Relaxed structures: Cd3SSe2

One point defect at a time was put into Cd3SSe2: S vacancy (site 2 of 2); Se vacancy (site 4 of 4); Cd vacancy (site 5 of 6). The perfect cell has 24 atoms. Its lattice was held, and the atoms relaxed.

Cd3SSe2 (Cm), relaxed in PBEsol (Quantum ESPRESSO):
{"group": "Cm", "cell": {"a": 22.065, "b": 4.247, "c": 6.929, "beta": 90.02}, "sites": [["Cd", "2a", 0.0564, 0.5, 0.5132], ["Cd", "2a", 0.111, 0, 0.9928], ["Cd", "2a", 0.2217, 0, 0.513], ["Cd", "2a", 0.2736, 0.5, 0.9933], ["Cd", "2a", 0.3887, 0.5, 0.4957], ["Cd", "2a", 0.4484, 0, 0.9923], ["S", "2a", 0.0578, 0.5, 0.8786], ["S", "2a", 0.2206, 0, 0.8785], ["Se", "2a", 0.111, 0, 0.375], ["Se", "2a", 0.2763, 0.5, 0.3746], ["Se", "2a", 0.3879, 0.5, 0.8755], ["Se", "2a", 0.4461, 0, 0.3726]]}

A neutral S vacancy (site 2 of 2) in Cd3SSe2 (Cm), 24-atom cell, relaxed in PBEsol (Quantum ESPRESSO):
23
Lattice="-0.0012 -4.247 6.9288 0.0012 -4.247 -6.9288 11.0324 2.1235 -0.0019" pbc="T T T"
Se 2.65 -4.193 -6.168
Cd 6.282 -2.31 -4.153
Cd 9.789 -4.366 -3.484
Cd 2.42 -4.219 -3.541
Se 4.955 -4.218 -2.755
Se 8.528 -2.198 -2.661
Se 1.229 -6.364 -2.577
Se 1.194 -2.091 -2.588
Cd 4.644 -3.555 -0.272
Cd 8.598 -2.235 0.013
Cd 1.076 -6.416 0.074
Cd 1.117 -2.055 0.074
Cd 5.412 0.376 0.242
Cd 8.169 -6.56 0.338
S 9.657 -4.397 0.878
Se 2.425 -4.227 0.921
S 6.2 -2.032 0.916
S 9.734 -0.094 0.89
Cd 9.742 -4.253 3.434
Cd 6.136 -2.274 3.463
Cd 2.624 -4.226 3.614
Se 5.113 -4.488 4.391
Se 8.532 -2.175 4.55

A neutral Se vacancy (site 4 of 4) in Cd3SSe2 (Cm), 24-atom cell, relaxed in PBEsol (Quantum ESPRESSO):
23
Lattice="-0.0012 -4.247 6.9288 0.0012 -4.247 -6.9288 11.0324 2.1235 -0.0019" pbc="T T T"
Se 2.462 -4.123 -6.109
Cd 6.205 -2.065 -3.538
Cd 9.682 -4.251 -3.426
Cd 2.183 -3.716 -3.441
Se 1.277 -6.379 -2.912
Se 4.802 -4.178 -2.68
Se 8.721 -1.947 -2.621
Cd 1.077 -6.363 -0.282
Cd 8.621 -6.342 0.002
Cd 5.014 -4.237 -0.028
Cd 8.623 -2.142 0.044
Cd 5.023 -0.008 -0.004
S 6.189 -6.361 0.812
Se 2.465 -4.37 0.822
S 9.842 -4.248 0.843
S 6.179 -2.13 0.84
Cd 1.179 -2.126 0.926
S 9.714 0.011 0.907
Cd 10.457 -4.227 3.42
Cd 6.042 -2.166 3.405
Cd 2.116 -4.853 3.491
Se 4.702 -4.312 4.281
Se 8.628 -2.282 4.271

A neutral Cd vacancy (site 5 of 6) in Cd3SSe2 (Cm), 24-atom cell, spin-polarized, relaxed in PBEsol (Quantum ESPRESSO):
23
Lattice="-0.0012 -4.247 6.9288 0.0012 -4.247 -6.9288 11.0324 2.1235 -0.0019" pbc="T T T"
Se 2.405 -4.249 -5.909
Cd 9.925 -4.23 -3.529
Cd 6.066 -2.197 -3.529
Se 1.36 -6.188 -2.658
Se 4.713 -4.254 -2.651
Se 1.335 -2.3 -2.663
Se 8.574 -2.132 -2.617
Cd 1.178 -6.416 -0.032
Cd 4.966 -4.248 -0.023
Cd 1.18 -2.079 -0.04
Cd 8.579 -6.373 0.072
Cd 8.57 -2.12 0.061
Cd 4.882 -0.008 0.099
S 6.142 -6.374 0.845
S 9.784 -4.243 0.838
S 9.789 -0.003 0.839
Se 2.446 -4.246 0.885
S 6.142 -2.128 0.857
Cd 9.893 -4.252 3.4
Cd 6.094 -2.053 3.418
Cd 2.378 -4.248 3.542
Se 8.615 -2.106 4.317
Se 4.92 -4.248 4.354
